Relaxed structures: SrCuHfO4

Hydrostatic pressure was applied to SrCuHfO4. The atoms and the lattice relaxed at each pressure.

SrCuHfO4 (I4mm), at 2.5 GPa, relaxed in PBEsol (VASP):
{"group": "I4mm", "cell": {"a": 3.742, "c": 11.945}, "sites": [["Cu", "2a", 0, 0, 0.0117], ["Hf", "2a", 0, 0, 0.6507], ["O", "4b", 0, 0.5, 0.0144], ["O", "4b", 0, 0.5, 0.2272], ["Sr", "2a", 0, 0, 0.3543]]}

SrCuHfO4 (I4mm), at 5 GPa, relaxed in PBEsol (VASP):
{"group": "I4mm", "cell": {"a": 3.729, "c": 11.849}, "sites": [["Cu", "2a", 0, 0, 0.0113], ["Hf", "2a", 0, 0, 0.6506], ["O", "4b", 0, 0.5, 0.014], ["O", "4b", 0, 0.5, 0.2276], ["Sr", "2a", 0, 0, 0.3548]]}

SrCuHfO4 (I4mm), at 7.5 GPa, relaxed in PBEsol (VASP):
{"group": "I4mm", "cell": {"a": 3.717, "c": 11.759}, "sites": [["Cu", "2a", 0, 0, 0.0108], ["Hf", "2a", 0, 0, 0.6505], ["O", "4b", 0, 0.5, 0.0137], ["O", "4b", 0, 0.5, 0.228], ["Sr", "2a", 0, 0, 0.3552]]}

SrCuHfO4 (I4mm), at 10 GPa, relaxed in PBEsol (VASP):
{"group": "I4mm", "cell": {"a": 3.706, "c": 11.676}, "sites": [["Cu", "2a", 0, 0, 0.0104], ["Hf", "2a", 0, 0, 0.6504], ["O", "4b", 0, 0.5, 0.0135], ["O", "4b", 0, 0.5, 0.2284], ["Sr", "2a", 0, 0, 0.3555]]}
